Computed properties of ZrInN2 (P4/mmm)

This crystal was modelled from ZrN (Fm-3m) by making a 1 + 1 superlattice of Zr and In (001) planes.

How was it computed?
We optimised the atoms and lattice with plane-wave PBEsol in our DFT code, keeping the symmetry. For comparison we relaxed it with the machine-learned potential MACE-MPA-0.

Computing times, on virtual CPUs of a shared Intel Xeon (Granite Rapids) server
Method | k-points | One run
PBEsol (our DFT code) | 11×11×8 | 15 s on 1 CPU
r2SCAN (our DFT code) | 11×11×8 | 11 s on 1 CPU
MACE-MPA-0 | n/a | under 1 s on 1 CPU
One run is the wall time to compute the 4-atom cell from scratch, at fixed geometry with those k-points, plus any analysis of its bands, orbitals and charges, which differs between methods.

PBEsol: This metal's shear constants change too much with the k-mesh or smearing to give. The plasma energy is the unscreened one, from the bands' slopes on the Fermi surface, which was sampled on a fine grid of its own, and not on the k-mesh. It is not the plasmon's energy, which is shifted by transitions between bands. Among metals that have been measured, Drude fits to optical data mostly come within 10% of such values for simple and noble metals. They are up to about 40% lower for transition metals and their compounds, and lower still for strongly correlated ones. The mean over directions is a root mean square. The product ρλ of resistivity and mean free path follows from the Fermi surface alone, which was sampled on a fine grid of its own, and not on the k-mesh. It assumes one mean free path λ for all electrons, and gives neither ρ nor λ by itself. The smaller it is, the less resistivity a thin film's or wire's surfaces add. As a guide to real films it is rough: among metals that have been measured, fits to resistivity against thickness match it for some, and are larger for most, at times tenfold. The mean over directions is a harmonic one.

Where are the atoms?
data_ZrInN2
_symmetry_space_group_name_H-M 'P4/mmm'
_symmetry_Int_Tables_number 123
_cell_length_a 3.251
_cell_length_b 3.251
_cell_length_c 4.714
_cell_angle_alpha 90
_cell_angle_beta 90
_cell_angle_gamma 90
loop_
_atom_site_label
_atom_site_fract_x
_atom_site_fract_y
_atom_site_fract_z
N1 0 0 0
N2 0.5 0.5 0.5
In1 0.5 0.5 0
Zr1 0 0 0.5

What is known of its stability?
At 0 K, PBEsol finds an imaginary vibration in a supercell of 108 atoms, which may only come from too few k-points, though PBEsol in the program VASP finds no imaginary vibration at the zone centre.

What does the calculation predict?
Property | Method and value
Formation energy (eV/atom) | PBEsol gives −0.700, MACE-MPA-0 gives −0.579
Volume per atom (Å³) | PBEsol gives 12.46, MACE-MPA-0 gives 12.78
Drude plasma energy (mean over directions), in eV | PBEsol gives 6.26
Resistivity times mean free path, ρλ (mean over directions), in 10⁻¹⁶ Ω m² | PBEsol gives 10.52

It has no band gap in PBEsol, and the states at the Fermi level are mainly Zr d. Local-orbital LDA in the program SIESTA disagrees on the formation energy, giving −1.118 eV/atom.